Relaxed structures: W2Se3S

Biaxial strain was applied to a sheet of W2Se3S in its plane. Positive strain is tensile. Only the atoms relaxed in the strained cells.

A sheet of W2Se3S, relaxed in PBE (VASP):
6
Lattice="3.2871 0 0 0 5.6891 0 0 0 16.4158" pbc="T T F"
Se 1.644 0.941 6.497
S 0 3.79 6.673
W 0 1.911 8.192
W 1.644 4.718 8.195
Se 1.644 0.942 9.873
Se 0 3.79 9.911

A sheet of W2Se3S, +1.2% biaxial strain in its plane, relaxed in PBE (VASP):
6
Lattice="3.3266 0 0 0 5.7575 0 0 0 16.4158" pbc="T T F"
Se 1.663 0.952 6.512
S 0 3.836 6.686
W 0 1.936 8.192
W 1.663 4.772 8.195
Se 1.663 0.953 9.857
Se 0 3.836 9.898

A sheet of W2Se3S, +1.2% biaxial strain in its plane, relaxed in r2SCAN (GPAW):
6
Lattice="3.3204 0 0 0 5.747 0 0 0 16.4158" pbc="T T F"
Se 1.66 0.951 6.532
S 0 3.828 6.698
W 0 1.932 8.193
W 1.66 4.764 8.197
Se 1.66 0.951 9.84
Se 0 3.829 9.88

A sheet of W2Se3S, +2.4% biaxial strain in its plane, relaxed in PBE (VASP):
6
Lattice="3.3661 0 0 0 5.8258 0 0 0 16.4158" pbc="T T F"
Se 1.683 0.963 6.527
S 0 3.881 6.698
W 0 1.961 8.192
W 1.683 4.826 8.195
Se 1.683 0.964 9.842
Se 0 3.882 9.886

A sheet of W2Se3S, +2.4% biaxial strain in its plane, relaxed in r2SCAN (GPAW):
6
Lattice="3.3598 0 0 0 5.8152 0 0 0 16.4158" pbc="T T F"
Se 1.68 0.962 6.546
S 0 3.874 6.71
W 0 1.957 8.193
W 1.68 4.818 8.197
Se 1.68 0.962 9.825
Se 0 3.874 9.869

A sheet of W2Se3S, +4.8% biaxial strain in its plane, relaxed in PBE (VASP):
6
Lattice="3.4449 0 0 0 5.9623 0 0 0 16.4158" pbc="T T F"
Se 1.722 0.986 6.555
S 0 3.972 6.722
W 0 2.012 8.191
W 1.722 4.935 8.196
Se 1.722 0.986 9.813
Se 0 3.973 9.863

A sheet of W2Se3S, +4.8% biaxial strain in its plane, relaxed in r2SCAN (GPAW):
6
Lattice="3.4385 0 0 0 5.9515 0 0 0 16.4158" pbc="T T F"
Se 1.719 0.985 6.572
S 0 3.964 6.733
W 0 2.007 8.193
W 1.719 4.926 8.198
Se 1.719 0.985 9.798
Se 0 3.966 9.847
